Relaxed structures: InAl3P3As

In InAl3P3As, every P atom was replaced by N or Sb. Each began in the structure of InAl3P3As, and the atoms and the lattice relaxed within its symmetry.

InAl3P3As (P3m1), relaxed in r2SCAN (VASP):
{"group": "P3m1", "cell": {"a": 3.97, "c": 13.078}, "sites": [["Al", "1a", 0, 0, 0.245], ["Al", "1c", "2/3", "1/3", 0.0056], ["Al", "1c", "2/3", "1/3", 0.4978], ["As", "1a", 0, 0, 0.4333], ["In", "1a", 0, 0, 0.7533], ["P", "1a", 0, 0, 0.9489], ["P", "1c", "2/3", "1/3", 0.1878], ["P", "1c", "2/3", "1/3", 0.6783]]}

InAl3P3As (P3m1), relaxed in SCAN+rVV10 (VASP):
{"group": "P3m1", "cell": {"a": 3.956, "c": 13.045}, "sites": [["Al", "1a", 0, 0, 0.2451], ["Al", "1c", "2/3", "1/3", 0.0059], ["Al", "1c", "2/3", "1/3", 0.4979], ["As", "1a", 0, 0, 0.4333], ["In", "1a", 0, 0, 0.7531], ["P", "1a", 0, 0, 0.9485], ["P", "1c", "2/3", "1/3", 0.1881], ["P", "1c", "2/3", "1/3", 0.6782]]}

InAl3N3As (P3m1), relaxed in SCAN+rVV10 (VASP):
{"group": "P3m1", "cell": {"a": 3.38, "c": 11.436}, "sites": [["Al", "1a", 0, 0, 0.2074], ["Al", "1c", "2/3", "1/3", 0.0027], ["Al", "1c", "2/3", "1/3", 0.5309], ["As", "1a", 0, 0, 0.4216], ["In", "1a", 0, 0, 0.7666], ["N", "1a", 0, 0, 0.9606], ["N", "1c", "2/3", "1/3", 0.1674], ["N", "1c", "2/3", "1/3", 0.6927]]}

InAl3Sb3As (P3m1), relaxed in PBEsol (VASP):
{"group": "P3m1", "cell": {"a": 4.325, "c": 14.268}, "sites": [["Al", "1a", 0, 0, 0.2617], ["Al", "1c", "2/3", "1/3", 0.0091], ["Al", "1c", "2/3", "1/3", 0.4824], ["As", "1a", 0, 0, 0.4355], ["In", "1a", 0, 0, 0.7493], ["Sb", "1a", 0, 0, 0.9458], ["Sb", "1c", "2/3", "1/3", 0.1966], ["Sb", "1c", "2/3", "1/3", 0.6696]]}

InAl3Sb3As (P3m1), relaxed in SCAN+rVV10 (VASP):
{"group": "P3m1", "cell": {"a": 4.31, "c": 14.266}, "sites": [["Al", "1a", 0, 0, 0.2615], ["Al", "1c", "2/3", "1/3", 0.0088], ["Al", "1c", "2/3", "1/3", 0.4832], ["As", "1a", 0, 0, 0.4349], ["In", "1a", 0, 0, 0.75], ["Sb", "1a", 0, 0, 0.9455], ["Sb", "1c", "2/3", "1/3", 0.1959], ["Sb", "1c", "2/3", "1/3", 0.6702]]}
